Hg4BeSeTe4 (R3m)

Hg4BeSeTe4 was modelled from Hg4ZnSeTe4 (R3m; itself made from Hg4ZnTe5 by substitution) by replacing Zn by Be.

Method
We optimised the atoms and lattice with plane-wave PBEsol in Quantum ESPRESSO, keeping the symmetry. We then ran the hybrid PBEsol0 (our DFT code) on the result. For comparison we relaxed it with the machine-learned potential PET-OMAD-S and r2SCAN+D3(BJ) (our DFT code).

Computing times, on virtual CPUs of a shared Intel Xeon (Granite Rapids) server
Method | k-points | One run
PBEsol (Quantum ESPRESSO) | 6×6×6 | not given
r2SCAN+D3(BJ) (our DFT code) | 6×6×6 | 4 min on 1 CPU
PBEsol0 (our DFT code) | 3×3×3 | 6.9 min on 2 CPUs
PET-OMAD-S | n/a | under 1 s on 1 CPU
One run is the wall time to compute the 10-atom cell from scratch, at fixed geometry with those k-points, plus any analysis of its bands, orbitals and charges, which differs between methods.

Spin-orbit coupling is left out of the properties listed below, though the crystal holds Hg and Te.

Properties
Property | Method and value
Band gap (eV) | PBEsol gives 0.00, PBEsol0 gives 0.63, r2SCAN+D3(BJ) gives 0.00
Formation energy (eV/atom) | PBEsol gives −0.123, PET-OMAD-S gives −0.140, r2SCAN+D3(BJ) gives −0.180
Volume per atom (Å³) | PBEsol gives 31.00, PET-OMAD-S gives 30.87, r2SCAN+D3(BJ) gives 31.10
Bulk modulus (GPa) | PET-OMAD-S gives 45

It has no band gap in PBEsol.

Stability
At 0 K, PET-OMAD-S finds a vibration that is very soft or unstable.

Structure
The crystal is trigonal, R3m (No. 160, hexagonal axes), with a = 4.431 Å, c = 54.706 Å. Its sites are Be 3a (0, 0, 0.6000); Se 3a (0, 0, 0.4500); Te 3a (0, 0, 0.0483), 3a (0, 0, 0.8501), 3a (0, 0, 0.2552), 3a (0, 0, 0.6440); Hg 3a (0, 0, 0.9976), 3a (0, 0, 0.4020), 3a (0, 0, 0.7987), 3a (0, 0, 0.2040). Be has 4 Te at 2.41 to 2.63 Å.